Cubic CsRbNaYCl6 from first principles

CsRbNaYCl6 was built from Cs2NaYCl6 (Fm-3m) by replacing 50% of the Cs by Rb in an ordered pattern.

The geometry is from PBEsol (VASP, 450 eV cutoff) under symmetry constraints. Single-point runs followed with the hybrid HSE06@PBE (GPAW). Values from the machine-learned potential SevenNet-0 and r2SCAN (GPAW) follow a separate relaxation.

Computing times, on virtual CPUs of a shared Intel Xeon server
Method | k-points | One run
PBEsol (VASP) | 4×4×4 | not given
r2SCAN (GPAW) | 4×4×4 | 4.5 min on 2 CPUs
HSE06@PBE (GPAW) | 2×2×2 | 83 s on 2 CPUs
SevenNet-0 | n/a | under 1 s on 1 CPU
One run is the wall time to compute the 10-atom cell from scratch, at fixed geometry with those k-points, plus any analysis of its bands, orbitals and charges, which differs between methods.

The crystal is cubic (F-43m). Its primitive cell in POSCAR format:
CsRbNaYCl6
1.0
0 5.3036 5.3036
5.3036 0 5.3036
5.3036 5.3036 0
Na Cl Y Rb Cs
1 6 1 1 1
Direct
0.5 0.5 0.5
0.755 0.245 0.245
0.245 0.245 0.755
0.245 0.755 0.755
0.245 0.755 0.245
0.755 0.245 0.755
0.755 0.755 0.245
0 0 0
0.75 0.75 0.75
0.25 0.25 0.25

Na has 6 Cl at 2.70 Å; Y has 6 Cl at 2.60 Å.

Property | Method and value
Band gap (eV) | PBEsol gives 5.06, HSE06@PBE gives 6.64, r2SCAN gives 5.65
Formation energy (eV/atom) | PBEsol gives −2.169, SevenNet-0 gives −2.205
Volume per atom (Å³) | PBEsol gives 29.84, SevenNet-0 gives 32.02, r2SCAN gives 30.44
Bulk modulus (GPa) | PBEsol gives 21, SevenNet-0 gives 18
Harmonic-mean electron mass (m_e) | PBEsol gives 1.382
Long-wavelength refractive index | PBEsol gives 1.67
Shear modulus (GPa) | PBEsol gives 11, SevenNet-0 gives 8
Debye temperature from elasticity (K) | PBEsol gives 204, SevenNet-0 gives 182

In PBEsol the gap is direct; the valence edge is mainly Cl p; the conduction edge is mainly Y d.

At 0 K, PBEsol finds it unstable, with imaginary vibration at the zone centre (down to 38i cm⁻¹).